Magnetic moments of Sc4Ni7Si2 (Pbam)

The starting structure is that of Sc4Pt7Si2 (Pbam), with Pt replaced by Ni.

VASP relaxed the atoms and the lattice in PBE, with PBE PAW potentials (Si, Sc_sv, Ni_pv), a 520 eV cutoff, Gaussian smearing of 0.1 eV and 4×2×7 k-points along the computed cell's own vectors. The spins are collinear and spin–orbit coupling is left out, so no moment has an orbital part. An atom's moment is the part within a sphere round it, so the atoms' moments needn't add up to the cell's.

Computing times, on virtual CPUs of a shared server
Method | k-points | Work | Runs | Total CPU time
PBE (VASP) | 4×2×7 | 1 cell of 26 atoms, relaxed | 4 | 8.9 h
A total includes any relaxation, mostly from another method's geometry, and further runs for band edges, spin states, other properties or references, whose cells and meshes can differ.

The PBE formation energy is against the pure elements, each relaxed by the same method, and has no fitted corrections. In a test on known compounds, such values lay typically 0.05 eV per atom from measured enthalpies, and over 0.18 in one case of ten. It doesn't show whether the crystal is stable against other compounds.

The crystal is orthorhombic (Pbam). Its 26-atom cell in POSCAR format:
Sc4Ni7Si2
1.0
6.2807 0 0
0 15.3101 0
0 0 3.7959
Si Sc Ni
4 8 14
Direct
0.8498 0.3145 0.5
0.1502 0.6855 0.5
0.3498 0.1855 0.5
0.6502 0.8145 0.5
0.283 0.4606 0
0.717 0.5394 0
0.783 0.0394 0
0.217 0.9606 0
0.5386 0.289 0
0.4614 0.711 0
0.0386 0.211 0
0.9614 0.789 0
0.9125 0.3881 0
0.0875 0.6119 0
0.4125 0.1119 0
0.5875 0.8881 0
0.6014 0.424 0.5
0.3986 0.576 0.5
0.1014 0.076 0.5
0.8986 0.924 0.5
0.5 0 0.5
0 0.5 0.5
0.2161 0.3362 0.5
0.7839 0.6638 0.5
0.7161 0.1638 0.5
0.2839 0.8362 0.5

Spin moments in μB, in the same order of atoms:
PBE: 0.00 0.00 0.00 0.00 0.00 0.00 0.00 0.00 0.00 0.00 0.00 0.00 0.00 0.00 0.00 0.00 0.00 0.00 0.00 0.00 0.00 0.00 0.00 0.00 0.00 0.00

Property | Method and value
Net spin moment of the 26-atom cell | PBE gives 0.00 μB
Formation energy | PBE gives −0.608 eV/atom
Volume | PBE gives 14.04 Å³ per atom

In PBE the state given has no atom with a moment of 0.1 μB or more, and no gap or one of under 0.1 eV. Its spins started with sizes of 1.5 μB on Ni. The crystal was first relaxed from a start with parallel spins, and two other patterns of signs were then tried at that geometry. Both ended with much the same moments as the first. An order that wasn't tried may lie lower. The relaxation kept the symmetry of the atoms and their starting spins. Any distortions of under 0.02 Å were then averaged out.